Relaxed structures: CdZnGeO4

In CdZnGeO4, one Cd atom in 4 was replaced by Cu or Hg. All runs used one cell of 28 atoms, in which the atoms and the lattice relaxed.

CdZnGeO4 (Cmcm), relaxed in HSE06:
{"group": "Cmcm", "cell": {"a": 6.035, "b": 9.213, "c": 6.322}, "sites": [["Cd", "4a", 0, 0, 0], ["Ge", "4c", 0, 0.3552, 0.75], ["O", "8f", 0, 0.2487, 0.5221], ["O", "8g", 0.2203, 0.4843, 0.75], ["Zn", "4c", 0, 0.344, 0.25]]}

Cu substituting for Cd in CdZnGeO4 (Cmcm), 1 in 4, spin-polarized, relaxed in HSE06:
{"group": "P-1", "cell": {"a": 6.006, "b": 8.144, "c": 8.168, "alpha": 67.64, "beta": 71.25, "gamma": 72.23}, "sites": [["Cd", "1g", 0, 0.5, 0.5], ["Cd", "2i", 0.2399, 0.2496, 0.2449], ["Cu", "1d", 0.5, 0, 0], ["Ge", "2i", 0.1414, 0.7345, 0.0214], ["Ge", "2i", 0.3795, 0.7748, 0.473], ["O", "2i", 0.015, 0.7349, 0.2444], ["O", "2i", 0.0701, 0.1383, 0.1124], ["O", "2i", 0.1602, 0.6409, 0.6076], ["O", "2i", 0.2473, 0.5134, 0.011], ["O", "2i", 0.2664, 0.9944, 0.4852], ["O", "2i", 0.3669, 0.871, 0.9031], ["O", "2i", 0.4032, 0.3569, 0.3954], ["O", "2i", 0.4939, 0.7776, 0.2446], ["Zn", "2i", 0.143, 0.0353, 0.7174], ["Zn", "2i", 0.3757, 0.4655, 0.7804]]}

Cu substituting for Cd in CdZnGeO4 (Cmcm), 1 in 4, spin-polarized, relaxed in PBEsol:
{"group": "P-1", "cell": {"a": 5.974, "b": 8.117, "c": 8.124, "alpha": 68.01, "beta": 71.43, "gamma": 72.37}, "sites": [["Cd", "1g", 0, 0.5, 0.5], ["Cd", "2i", 0.2396, 0.2491, 0.244], ["Cu", "1d", 0.5, 0, 0], ["Ge", "2i", 0.1406, 0.7346, 0.0231], ["Ge", "2i", 0.3804, 0.7751, 0.4716], ["O", "2i", 0.0142, 0.7351, 0.2485], ["O", "2i", 0.0727, 0.1348, 0.1121], ["O", "2i", 0.1587, 0.6403, 0.6107], ["O", "2i", 0.2475, 0.5111, 0.013], ["O", "2i", 0.2663, 0.997, 0.4834], ["O", "2i", 0.3685, 0.8731, 0.9002], ["O", "2i", 0.4008, 0.3591, 0.3942], ["O", "2i", 0.4965, 0.7777, 0.2402], ["Zn", "2i", 0.1458, 0.0344, 0.7169], ["Zn", "2i", 0.3764, 0.466, 0.7813]]}

Cu substituting for Cd in CdZnGeO4 (Cmcm), 1 in 4, spin-polarized, relaxed in r2SCAN:
{"group": "P-1", "cell": {"a": 5.981, "b": 8.136, "c": 8.15, "alpha": 67.68, "beta": 71.19, "gamma": 72.16}, "sites": [["Cd", "1g", 0, 0.5, 0.5], ["Cd", "2i", 0.24, 0.2497, 0.2443], ["Cu", "1d", 0.5, 0, 0], ["Ge", "2i", 0.1404, 0.7354, 0.0216], ["Ge", "2i", 0.3798, 0.7746, 0.4727], ["O", "2i", 0.0145, 0.7352, 0.2458], ["O", "2i", 0.0726, 0.1357, 0.1121], ["O", "2i", 0.1591, 0.6408, 0.6095], ["O", "2i", 0.2469, 0.5134, 0.0114], ["O", "2i", 0.2663, 0.995, 0.4845], ["O", "2i", 0.3676, 0.8721, 0.9014], ["O", "2i", 0.4018, 0.3581, 0.3951], ["O", "2i", 0.4946, 0.7777, 0.2428], ["Zn", "2i", 0.144, 0.0357, 0.7162], ["Zn", "2i", 0.3759, 0.4649, 0.7815]]}

Hg substituting for Cd in CdZnGeO4 (Cmcm), 1 in 4, relaxed in HSE06:
{"group": "C2/m", "cell": {"a": 15.644, "b": 6.077, "c": 9.244, "beta": 126.03}, "sites": [["Cd", "2d", 0, 0.5, 0.5], ["Cd", "4i", 0.2499, 0, 0.2489], ["Ge", "4i", 0.1246, 0, 0.7681], ["Ge", "4i", 0.125, 0.5, 0.2711], ["Hg", "2a", 0, 0, 0], ["O", "4i", 0.0093, 0, 0.7565], ["O", "4i", 0.0099, 0.5, 0.2604], ["O", "4i", 0.2375, 0, 0.9887], ["O", "4i", 0.2382, 0.5, 0.4914], ["O", "8j", 0.1252, 0.22, 0.6407], ["O", "8j", 0.1278, 0.2834, 0.1438], ["Zn", "4i", 0.1262, 0.5, 0.9706], ["Zn", "4i", 0.127, 0, 0.4719]]}

Hg substituting for Cd in CdZnGeO4 (Cmcm), 1 in 4, relaxed in PBEsol:
{"group": "C2/m", "cell": {"a": 15.597, "b": 6.045, "c": 9.25, "beta": 126.14}, "sites": [["Cd", "2d", 0, 0.5, 0.5], ["Cd", "4i", 0.2498, 0, 0.2486], ["Ge", "4i", 0.1245, 0, 0.7685], ["Ge", "4i", 0.1249, 0.5, 0.2719], ["Hg", "2a", 0, 0, 0], ["O", "4i", 0.0079, 0, 0.7564], ["O", "4i", 0.0086, 0.5, 0.2611], ["O", "4i", 0.2384, 0, 0.9914], ["O", "4i", 0.239, 0.5, 0.4944], ["O", "8j", 0.1253, 0.2213, 0.6389], ["O", "8j", 0.1283, 0.2827, 0.1424], ["Zn", "4i", 0.1263, 0.5, 0.9704], ["Zn", "4i", 0.1274, 0, 0.4721]]}

Hg substituting for Cd in CdZnGeO4 (Cmcm), 1 in 4, relaxed in r2SCAN:
{"group": "C2/m", "cell": {"a": 15.605, "b": 6.06, "c": 9.235, "beta": 126.0}, "sites": [["Cd", "2d", 0, 0.5, 0.5], ["Cd", "4i", 0.2499, 0, 0.2486], ["Ge", "4i", 0.1242, 0, 0.7674], ["Ge", "4i", 0.1246, 0.5, 0.2708], ["Hg", "2a", 0, 0, 0], ["O", "4i", 0.0083, 0, 0.7552], ["O", "4i", 0.009, 0.5, 0.2599], ["O", "4i", 0.2372, 0, 0.9889], ["O", "4i", 0.2378, 0.5, 0.4921], ["O", "8j", 0.1253, 0.2205, 0.6396], ["O", "8j", 0.1283, 0.2835, 0.1432], ["Zn", "4i", 0.1267, 0.5, 0.9702], ["Zn", "4i", 0.1278, 0, 0.4717]]}
